Relaxed structures: GeSi7

In GeSi7, one Ge atom in 4 was replaced by As, Sb or Bi. All runs used one cell of 32 atoms, in which the atoms and the lattice relaxed.

As substituting for Ge in GeSi7 (R3), 1 in 4, relaxed in r2SCAN (VASP):
{"group": "R3", "cell": {"a": 9.446, "c": 23.076}, "sites": [["As", "3a", 0, 0, 0.0521], ["Ge", "3a", 0, 0, 0.3016], ["Ge", "3a", 0, 0, 0.5504], ["Ge", "3a", 0, 0, 0.8015], ["Si", "3a", 0, 0, 0.1986], ["Si", "3a", 0, 0, 0.4473], ["Si", "3a", 0, 0, 0.6984], ["Si", "3a", 0, 0, 0.9488], ["Si", "9b", 0.034, 0.7646, 0.5667], ["Si", "9b", 0.0348, 0.7643, 0.3162], ["Si", "9b", 0.0349, 0.7648, 0.8172], ["Si", "9b", 0.0359, 0.761, 0.067], ["Si", "9b", 0.097, 0.4015, 0.0999], ["Si", "9b", 0.0983, 0.4007, 0.6], ["Si", "9b", 0.0988, 0.4021, 0.8501], ["Si", "9b", 0.0994, 0.4026, 0.35]]}

As substituting for Ge in GeSi7 (R3), 1 in 4, relaxed in PBE (GPAW):
{"group": "R3", "cell": {"a": 9.498, "c": 23.182}, "sites": [["As", "3a", 0, 0, 0.0523], ["Ge", "3a", 0, 0, 0.302], ["Ge", "3a", 0, 0, 0.5504], ["Ge", "3a", 0, 0, 0.8018], ["Si", "3a", 0, 0, 0.198], ["Si", "3a", 0, 0, 0.4462], ["Si", "3a", 0, 0, 0.6976], ["Si", "3a", 0, 0, 0.948], ["Si", "9b", 0.0337, 0.7638, 0.5667], ["Si", "9b", 0.0347, 0.7636, 0.3164], ["Si", "9b", 0.0357, 0.7645, 0.8172], ["Si", "9b", 0.0366, 0.7612, 0.0672], ["Si", "9b", 0.0961, 0.4024, 0.1], ["Si", "9b", 0.0978, 0.4029, 0.8503], ["Si", "9b", 0.098, 0.4012, 0.6], ["Si", "9b", 0.0989, 0.4033, 0.35]]}

Sb substituting for Ge in GeSi7 (R3), 1 in 4, relaxed in r2SCAN (VASP):
{"group": "R3", "cell": {"a": 9.504, "c": 23.135}, "sites": [["Ge", "3a", 0, 0, 0.299], ["Ge", "3a", 0, 0, 0.5511], ["Ge", "3a", 0, 0, 0.8026], ["Sb", "3a", 0, 0, 0.0545], ["Si", "3a", 0, 0, 0.1958], ["Si", "3a", 0, 0, 0.4483], ["Si", "3a", 0, 0, 0.6991], ["Si", "3a", 0, 0, 0.943], ["Si", "9b", 0.0324, 0.7645, 0.8185], ["Si", "9b", 0.035, 0.766, 0.5675], ["Si", "9b", 0.0395, 0.7485, 0.068], ["Si", "9b", 0.0409, 0.7704, 0.3158], ["Si", "9b", 0.0965, 0.4031, 0.35], ["Si", "9b", 0.0974, 0.404, 0.1001], ["Si", "9b", 0.0983, 0.4012, 0.5995], ["Si", "9b", 0.0989, 0.4011, 0.8494]]}

Sb substituting for Ge in GeSi7 (R3), 1 in 4, relaxed in PBE (GPAW):
{"group": "R3", "cell": {"a": 9.553, "c": 23.231}, "sites": [["Ge", "3a", 0, 0, 0.2995], ["Ge", "3a", 0, 0, 0.5512], ["Ge", "3a", 0, 0, 0.8027], ["Sb", "3a", 0, 0, 0.0544], ["Si", "3a", 0, 0, 0.1952], ["Si", "3a", 0, 0, 0.4472], ["Si", "3a", 0, 0, 0.6981], ["Si", "3a", 0, 0, 0.9421], ["Si", "9b", 0.033, 0.7641, 0.8186], ["Si", "9b", 0.0353, 0.7654, 0.5676], ["Si", "9b", 0.0408, 0.7492, 0.0682], ["Si", "9b", 0.0412, 0.7698, 0.316], ["Si", "9b", 0.0959, 0.4041, 0.3501], ["Si", "9b", 0.096, 0.4051, 0.1003], ["Si", "9b", 0.0976, 0.4019, 0.5995], ["Si", "9b", 0.0982, 0.4021, 0.8495]]}

Bi substituting for Ge in GeSi7 (R3), 1 in 4, relaxed in r2SCAN (VASP):
{"group": "R3", "cell": {"a": 9.535, "c": 23.159}, "sites": [["Bi", "3a", 0, 0, 0.0546], ["Ge", "3a", 0, 0, 0.2992], ["Ge", "3a", 0, 0, 0.5511], ["Ge", "3a", 0, 0, 0.8033], ["Si", "3a", 0, 0, 0.1964], ["Si", "3a", 0, 0, 0.4483], ["Si", "3a", 0, 0, 0.6995], ["Si", "3a", 0, 0, 0.9398], ["Si", "9b", 0.0312, 0.7643, 0.819], ["Si", "9b", 0.0344, 0.6262, 0.735], ["Si", "9b", 0.0355, 0.7666, 0.5679], ["Si", "9b", 0.0446, 0.7733, 0.3158], ["Si", "9b", 0.0943, 0.4035, 0.35], ["Si", "9b", 0.098, 0.4039, 0.1001], ["Si", "9b", 0.0986, 0.4016, 0.5991], ["Si", "9b", 0.0998, 0.4011, 0.849]]}

Bi substituting for Ge in GeSi7 (R3), 1 in 4, relaxed in PBE (GPAW):
{"group": "R3", "cell": {"a": 9.587, "c": 23.252}, "sites": [["Bi", "3a", 0, 0, 0.0541], ["Ge", "3a", 0, 0, 0.2996], ["Ge", "3a", 0, 0, 0.5512], ["Ge", "3a", 0, 0, 0.8039], ["Si", "3a", 0, 0, 0.1957], ["Si", "3a", 0, 0, 0.4472], ["Si", "3a", 0, 0, 0.6988], ["Si", "3a", 0, 0, 0.9379], ["Si", "9b", 0.0319, 0.7638, 0.8192], ["Si", "9b", 0.033, 0.6245, 0.7353], ["Si", "9b", 0.0359, 0.7662, 0.5681], ["Si", "9b", 0.0457, 0.7733, 0.316], ["Si", "9b", 0.0936, 0.4049, 0.3502], ["Si", "9b", 0.0964, 0.4052, 0.1003], ["Si", "9b", 0.0979, 0.4024, 0.5992], ["Si", "9b", 0.0991, 0.4021, 0.8491]]}
